Magnetic moments of RbMn2VO7 (P2/c)

The starting structure is that of CsCrV2O7 (P2/c), with V replaced by Mn, Cr replaced by V, and Cs replaced by Rb.

Method
VASP relaxed the atoms and the lattice in PBE+U, with PBE PAW potentials (O, V_pv, Mn_pv, Rb_sv), a 520 eV cutoff, Gaussian smearing of 0.05 eV, U = 3.25 eV on V d, U = 3.9 eV on Mn d and 3×5×3 k-points along the computed cell's own vectors. r2SCAN was run once at that geometry, with no U, from the same starting spins. The spins are collinear and spin–orbit coupling is left out, so no moment has an orbital part. An atom's moment is the part within a sphere round it, so the atoms' moments needn't add up to the cell's. In a test, such moments on V to Ni lay typically 0.2 to 0.4 μB from measured ordered moments. In a test, a search of spin orders like the one below ended with antiparallel spins for three in four known antiferromagnets, and with parallel ones for seven in eight ferromagnets.

Computing times, on virtual CPUs of a shared Intel Xeon server
Method | k-points | Work | Runs | Total CPU time
PBE+U (VASP) | 3×5×3 | 1 cell of 22 atoms, relaxed | 7 | 2.7 h
r2SCAN (VASP) | 3×5×3 | 1 cell of 22 atoms, fixed geometry | 1 | 50 min
A total includes any relaxation, mostly from another method's geometry, and further runs for band edges, spin states, other properties or references, whose cells and meshes can differ.

The PBE+U formation energy is against the pure elements, each relaxed by the same method but with no U on V or Mn. It includes the fitted corrections of Wang et al. (2021) that the Materials Project uses: −0.687 eV for each O, −1.700 eV for each V and −1.668 eV for each Mn. In a test on known compounds, such values lay typically 0.05 eV per atom from measured enthalpies, and over 0.18 in one case of ten. It doesn't show whether the crystal is stable against other compounds.

Structure
The crystal is monoclinic (P2/c). Its 22-atom cell in POSCAR format:
RbMn2VO7
1.0
7.9088 0 -0.3131
0 5.0564 0
-1.2717 0 6.9872
O V Mn Rb
14 2 4 2
Direct
0.3573 0.1111 0.8895
0.6427 0.1111 0.6105
0.6427 0.8889 0.1105
0.3573 0.8889 0.3895
0.109 0.8411 0.6178
0.891 0.8411 0.8822
0.891 0.1589 0.3822
0.109 0.1589 0.1178
0.7921 0.3427 0.0123
0.2079 0.3427 0.4877
0.2079 0.6573 0.9877
0.7921 0.6573 0.5123
0 0.2884 0.75
0 0.7116 0.25
0 0.5 0
0 0.5 0.5
0.1572 0.9897 0.8884
0.8428 0.9897 0.6116
0.8428 0.0103 0.1116
0.1572 0.0103 0.3884
0.5 0.5999 0.75
0.5 0.4001 0.25

Spin moments in μB, in the same order of atoms:
PBE+U: −0.28 −0.28 −0.28 −0.28 −0.09 −0.09 −0.09 −0.09 −0.10 −0.10 −0.10 −0.10 −0.06 −0.06 1.14 1.14 2.91 2.91 2.91 2.91 0.00 0.00
r2SCAN: −0.13 −0.13 −0.13 −0.13 −0.04 −0.04 −0.04 −0.04 −0.05 −0.05 −0.05 −0.05 −0.01 −0.01 1.10 1.10 2.58 2.58 2.58 2.58 0.00 0.00

Results
Property | Method and value
Net spin moment of the 22-atom cell | PBE+U gives 12.00 μB, r2SCAN gives 12.00 μB
Formation energy | PBE+U gives −1.825 eV/atom
Volume | PBE+U gives 12.61 Å³ per atom

In PBE+U the state given has parallel spins, and a gap at the computed k-points. Its spins started with sizes of 3 μB on V and 5 μB on Mn. The crystal was first relaxed from a start with parallel spins, and two other patterns of signs were then tried at that geometry. The first state is the one given. The nearest other had antiparallel spins that cancel, and lay 27 meV per atom of Mn or V above it. An order that wasn't tried may lie lower. The relaxation kept the symmetry of the atoms and their starting spins. Any distortions of under 0.02 Å were then averaged out.